MgGa2Se2Te2 (P1)

The starting structure is a calculated one from the Open Quantum Materials Database.

Structure relaxed by r2SCAN in our DFT code. Also run on that structure: the hybrid HSE06 (our DFT code). Relaxed separately: PBEsol (our DFT code) and the machine-learned potential PET-OMat-S.

Computing times, on virtual CPUs of a shared AMD EPYC server
Method | k-points | One run
r2SCAN (our DFT code) | 5×5×5 | 2.4 min on 1 CPU
PBEsol (our DFT code) | 5×5×5 | 87 s on 1 CPU
r2SCAN+D4 (VASP) | 5×5×5 | not given
HSE06 (our DFT code) | 3×3×3 | 69 s on 1 CPU
DD-RSH-CAM (VASP) | 3×3×3 | not given
PET-OMat-S | n/a | under 1 s on 1 CPU
One run is the wall time to compute the 7-atom cell from scratch, at fixed geometry with those k-points, plus any analysis of its bands, orbitals and charges, which differs between methods. One run of DD-RSH-CAM (VASP) leaves out the run for its permittivity.

Spin-orbit coupling is left out of the properties listed below, though the crystal holds Te.

The crystal is triclinic (P1). Its primitive cell in extended XYZ format, in Å:
7
Lattice="5.9655 -0.0047 0.0055 -0.0173 6.0342 -0.005 -2.905 -2.8657 5.6649" pbc="T T T"
Mg 5.956 -0.012 0.02
Ga 0.151 3.233 2.827
Ga 0.073 0.393 5.649
Se 1.605 4.635 1.463
Se 1.497 1.709 4.174
Te -1.404 -1.122 4.095
Te 4.374 1.718 1.572

Mg has 2 Se at 2.59 and 2 Te at 2.80 to 2.81 Å; Ga has 2 Se at 2.44 and 2 Te at 2.62 to 2.63 Å.

At 0 K, r2SCAN finds no imaginary vibration at the zone centre.

Property | Method and value
Band gap (eV) | r2SCAN gives 2.07, HSE06 gives 2.43, PBEsol gives 1.52
Formation energy (eV/atom) | r2SCAN gives −0.755, PBEsol gives −0.589, PET-OMat-S gives −0.629
Volume per atom (Å³) | r2SCAN gives 29.13, PBEsol gives 28.21, PET-OMat-S gives 29.91
Mean static permittivity | r2SCAN gives 9.6, PBEsol gives 11.1
Bulk modulus (GPa) | PBEsol gives 31, PET-OMat-S gives 28
Harmonic-mean electron mass (m_e) | r2SCAN gives 0.206, PBEsol gives 0.159
Harmonic-mean hole mass (m_e) | PBEsol gives 0.58
Mean electronic permittivity | r2SCAN gives 6.77, PBEsol gives 8.13

In r2SCAN the valence edge is mainly Te p and Se p. mBEEF in the program VASP has no result, as its relaxation didn't settle in 14 steps.